Relaxed structures: Ti5Rh

Shear strain was applied to Ti5Rh between [001] and [010]. The strain is the decrease of the right angle between them, in hundredths of a radian. Only the atoms relaxed in the strained cells.

Ti5Rh (C2/m), +1.12% shear strain between [001] and [010], relaxed in r2SCAN (VASP):
{"group": "P-1", "cell": {"a": 3.072, "b": 5.264, "c": 6.675, "alpha": 108.63, "beta": 90.64, "gamma": 106.75}, "sites": [["Rh", "1b", 0, 0, 0.5], ["Ti", "1a", 0, 0, 0], ["Ti", "2i", 0.3313, 0.6589, 0.1781], ["Ti", "2i", 0.3454, 0.6937, 0.6513]]}

Ti5Rh (C2/m), +2.25% shear strain between [001] and [010], relaxed in r2SCAN (VASP):
{"group": "P-1", "cell": {"a": 3.072, "b": 5.259, "c": 6.676, "alpha": 108.45, "beta": 91.29, "gamma": 106.55}, "sites": [["Rh", "1b", 0, 0, 0.5], ["Ti", "1a", 0, 0, 0], ["Ti", "2i", 0.3331, 0.6591, 0.1781], ["Ti", "2i", 0.3439, 0.6936, 0.6514]]}

Ti5Rh (C2/m), +2.25% shear strain between [001] and [010], relaxed in PBEsol (VASP):
{"group": "P-1", "cell": {"a": 3.03, "b": 5.211, "c": 6.577, "alpha": 108.47, "beta": 91.29, "gamma": 106.47}, "sites": [["Rh", "1b", 0, 0, 0.5], ["Ti", "1a", 0, 0, 0], ["Ti", "2i", 0.3335, 0.6618, 0.1781], ["Ti", "2i", 0.342, 0.6881, 0.654]]}

Ti5Rh (C2/m), +3.38% shear strain between [001] and [010], relaxed in r2SCAN (VASP):
{"group": "P-1", "cell": {"a": 3.073, "b": 5.253, "c": 6.676, "alpha": 108.27, "beta": 91.94, "gamma": 106.35}, "sites": [["Rh", "1b", 0, 0, 0.5], ["Ti", "1a", 0, 0, 0], ["Ti", "2i", 0.3349, 0.6593, 0.1781], ["Ti", "2i", 0.3425, 0.6935, 0.6515]]}

Ti5Rh (C2/m), +3.38% shear strain between [001] and [010], relaxed in PBEsol (VASP):
{"group": "P-1", "cell": {"a": 3.031, "b": 5.206, "c": 6.578, "alpha": 108.29, "beta": 91.94, "gamma": 106.27}, "sites": [["Rh", "1b", 0, 0, 0.5], ["Ti", "1a", 0, 0, 0], ["Ti", "2i", 0.3348, 0.662, 0.1781], ["Ti", "2i", 0.341, 0.6879, 0.654]]}
